Relaxed structures: Mg6O5S

One point defect at a time was put into Mg6O5S: O vacancy (site 2 of 3); Mg vacancy (site 2 of 4). The perfect cell has 24 atoms. Its lattice was held, and the atoms relaxed.

A neutral O vacancy (site 2 of 3) in Mg6O5S (P2/m), 24-atom cell, relaxed in PBEsol (Quantum ESPRESSO):
23
Lattice="-6.2161 0 0 -3.1081 -0.0127 5.4252 3.1081 7.6264 -0.0001" pbc="T T T"
Mg -3.087 0.007 0.012
Mg -0.021 0.007 0.012
O -3.116 3.775 0.012
O 0.008 3.775 0.012
Mg -1.554 5.14 0.792
Mg 1.554 5.14 0.789
O -4.662 1.216 0.873
O -1.554 1.226 0.873
Mg -6.21 2.364 1.68
Mg -3.114 2.364 1.68
O -3.113 6.463 1.781
O 0.005 6.463 1.781
Mg -4.662 -0.004 2.71
Mg -1.554 0.021 2.678
S -4.662 3.812 2.722
S -1.554 3.807 2.718
O -6.216 1.154 3.653
O -3.108 1.154 3.653
Mg -3.104 5.278 3.724
Mg -0.004 5.278 3.724
Mg -7.77 2.447 4.625
Mg -4.662 2.47 4.633
O -1.554 6.39 4.56

A neutral Mg vacancy (site 2 of 4) in Mg6O5S (P2/m), 24-atom cell, spin-polarized, relaxed in PBEsol (Quantum ESPRESSO):
23
Lattice="-6.2161 0 0 -3.1081 -0.0127 5.4252 3.1081 7.6264 -0.0001" pbc="T T T"
O -3.214 3.965 0.101
O 0.106 3.965 0.101
O -4.662 1.237 0.814
Mg -1.554 5.208 0.809
O -1.554 1.127 0.916
Mg 1.554 5.19 0.895
Mg -3.044 2.383 1.423
Mg -0.064 2.383 1.423
O -3.12 6.378 1.834
O 0.012 6.378 1.834
Mg -1.554 -0.005 2.645
S -1.554 3.799 2.721
Mg -4.662 0.13 2.758
S -4.662 3.483 3.051
O -6.313 1.091 3.58
O -3.011 1.091 3.58
Mg -3.106 5.326 3.791
Mg -0.002 5.326 3.791
Mg -7.77 2.312 4.501
O -4.662 6.382 4.58
O -1.554 6.427 4.56
Mg -6.163 0.034 5.381
Mg -3.162 0.034 5.381
